Relaxed structures: CO2

Biaxial strain was applied to CO2 in the (001) plane. Positive strain is tensile. The atoms and the rest of the lattice relaxed, so that the only stress is the imposed one.

CO2 (C2), relaxed in optB88-vdW (CP2K):
{"group": "C2", "cell": {"a": 6.046, "b": 10.127, "c": 4.025, "beta": 114.45}, "sites": [["C", "2a", 0, 0.1701, 0], ["C", "2b", 0, 0.0202, 0.5], ["C", "4c", 0.1324, 0.3718, 0.3143], ["O", "2a", 0, 0.4483, 0], ["O", "2b", 0, 0.3239, 0.5], ["O", "4c", 0.1172, 0.0938, 0.819], ["O", "4c", 0.1741, 0.9429, 0.4328], ["O", "4c", 0.2071, 0.2492, 0.2162]]}

CO2 (C2), -1% biaxial strain in the (001) plane, relaxed in r2SCAN (our DFT code):
{"group": "C2", "cell": {"a": 5.974, "b": 9.867, "c": 4.003, "beta": 113.8}, "sites": [["C", "2a", 0, 0.1693, 0], ["C", "2b", 0, 0.0197, 0.5], ["C", "4c", 0.1306, 0.3721, 0.311], ["O", "2a", 0, 0.4487, 0], ["O", "2b", 0, 0.3261, 0.5], ["O", "4c", 0.1122, 0.0931, 0.8153], ["O", "4c", 0.1767, 0.9428, 0.4421], ["O", "4c", 0.2035, 0.249, 0.2115]]}

CO2 (C2), -1% biaxial strain in the (001) plane, relaxed in PBEsol (our DFT code):
{"group": "C2", "cell": {"a": 5.992, "b": 9.87, "c": 4.013, "beta": 113.83}, "sites": [["C", "2a", 0, 0.9911, 0], ["C", "2b", 0, 0.1408, 0.5], ["C", "4c", 0.1303, 0.3436, 0.8105], ["O", "2a", 0, 0.2975, 0], ["O", "2b", 0, 0.4205, 0.5], ["O", "4c", 0.1122, 0.0644, 0.3157], ["O", "4c", 0.1769, 0.9143, 0.9428], ["O", "4c", 0.203, 0.2205, 0.711]]}

CO2 (C2), -1% biaxial strain in the (001) plane, relaxed in optB88-vdW (CP2K):
{"group": "C2", "cell": {"a": 5.987, "b": 10.025, "c": 4.039, "beta": 113.99}, "sites": [["C", "2a", 0, 0.1696, 0], ["C", "2b", 0, 0.0205, 0.5], ["C", "4c", 0.132, 0.3717, 0.3131], ["O", "2a", 0, 0.4491, 0], ["O", "2b", 0, 0.3226, 0.5], ["O", "4c", 0.1176, 0.0938, 0.8175], ["O", "4c", 0.1757, 0.9433, 0.4334], ["O", "4c", 0.2087, 0.2491, 0.2138]]}

CO2 (C2), -2% biaxial strain in the (001) plane, relaxed in r2SCAN (our DFT code):
{"group": "C2", "cell": {"a": 5.913, "b": 9.767, "c": 4.016, "beta": 113.33}, "sites": [["C", "2a", 0, 0.9916, 0], ["C", "2b", 0, 0.1404, 0.5], ["C", "4c", 0.1303, 0.3435, 0.8099], ["O", "2a", 0, 0.2961, 0], ["O", "2b", 0, 0.4209, 0.5], ["O", "4c", 0.1128, 0.0646, 0.314], ["O", "4c", 0.1784, 0.9148, 0.9425], ["O", "4c", 0.2052, 0.2204, 0.709]]}

CO2 (C2), -2% biaxial strain in the (001) plane, relaxed in PBEsol (our DFT code):
{"group": "C2", "cell": {"a": 5.932, "b": 9.77, "c": 4.026, "beta": 113.37}, "sites": [["C", "2a", 0, 0.9915, 0], ["C", "2b", 0, 0.1404, 0.5], ["C", "4c", 0.1299, 0.3436, 0.8094], ["O", "2a", 0, 0.296, 0], ["O", "2b", 0, 0.4213, 0.5], ["O", "4c", 0.1128, 0.0644, 0.3144], ["O", "4c", 0.1786, 0.9148, 0.943], ["O", "4c", 0.2047, 0.2204, 0.7085]]}

CO2 (C2), -2% biaxial strain in the (001) plane, relaxed in optB88-vdW (CP2K):
{"group": "C2", "cell": {"a": 5.927, "b": 9.924, "c": 4.053, "beta": 113.5}, "sites": [["C", "2a", 0, 0.1692, 0], ["C", "2b", 0, 0.0209, 0.5], ["C", "4c", 0.1315, 0.3717, 0.3118], ["O", "2a", 0, 0.4498, 0], ["O", "2b", 0, 0.3213, 0.5], ["O", "4c", 0.1181, 0.0938, 0.816], ["O", "4c", 0.1776, 0.9438, 0.4343], ["O", "4c", 0.2103, 0.249, 0.2112]]}

CO2 (C2), -3% biaxial strain in the (001) plane, relaxed in r2SCAN (our DFT code):
{"group": "C2", "cell": {"a": 5.853, "b": 9.668, "c": 4.03, "beta": 112.84}, "sites": [["C", "2a", 0, 0.992, 0], ["C", "2b", 0, 0.14, 0.5], ["C", "4c", 0.1299, 0.3435, 0.8087], ["O", "2a", 0, 0.2945, 0], ["O", "2b", 0, 0.4217, 0.5], ["O", "4c", 0.1133, 0.0646, 0.3127], ["O", "4c", 0.1801, 0.9152, 0.9429], ["O", "4c", 0.207, 0.2203, 0.7065]]}

CO2 (C2), -3% biaxial strain in the (001) plane, relaxed in optB88-vdW (CP2K):
{"group": "C2", "cell": {"a": 5.866, "b": 9.822, "c": 4.067, "beta": 112.97}, "sites": [["C", "2a", 0, 0.1688, 0], ["C", "2b", 0, 0.0213, 0.5], ["C", "4c", 0.1311, 0.3717, 0.3105], ["O", "2a", 0, 0.4507, 0], ["O", "2b", 0, 0.3197, 0.5], ["O", "4c", 0.1184, 0.0938, 0.8145], ["O", "4c", 0.1794, 0.9442, 0.4349], ["O", "4c", 0.212, 0.249, 0.2081]]}

CO2 (C2), -3% biaxial strain in the (001) plane, other dimensions held, relaxed in r2SCAN (our DFT code):
{"group": "C2", "cell": {"a": 5.853, "b": 9.668, "c": 3.971, "beta": 113.61}, "sites": [["C", "2a", 0, 0.9915, 0], ["C", "2b", 0, 0.14, 0.5], ["C", "4c", 0.1316, 0.3435, 0.8125], ["O", "2a", 0, 0.2946, 0], ["O", "2b", 0, 0.4221, 0.5], ["O", "4c", 0.1164, 0.0649, 0.3157], ["O", "4c", 0.1766, 0.9149, 0.9349], ["O", "4c", 0.2087, 0.2203, 0.7117]]}

CO2 (C2), -3% biaxial strain in the (001) plane, other dimensions held, relaxed in PBEsol (our DFT code):
{"group": "C2", "cell": {"a": 5.871, "b": 9.671, "c": 3.98, "beta": 113.63}, "sites": [["C", "2a", 0, 0.9915, 0], ["C", "2b", 0, 0.1401, 0.5], ["C", "4c", 0.1312, 0.3436, 0.812], ["O", "2a", 0, 0.2944, 0], ["O", "2b", 0, 0.4225, 0.5], ["O", "4c", 0.1165, 0.0648, 0.3161], ["O", "4c", 0.1768, 0.9149, 0.9353], ["O", "4c", 0.2083, 0.2203, 0.7111]]}

CO2 (C2), -3% biaxial strain in the (001) plane, other dimensions held, relaxed in optB88-vdW (CP2K):
{"group": "C2", "cell": {"a": 5.866, "b": 9.822, "c": 4.005, "beta": 113.81}, "sites": [["C", "2a", 0, 0.1688, 0], ["C", "2b", 0, 0.0209, 0.5], ["C", "4c", 0.133, 0.3716, 0.3146], ["O", "2a", 0, 0.4509, 0], ["O", "2b", 0, 0.3198, 0.5], ["O", "4c", 0.1218, 0.0943, 0.8178], ["O", "4c", 0.1756, 0.9439, 0.4268], ["O", "4c", 0.214, 0.2489, 0.2142]]}
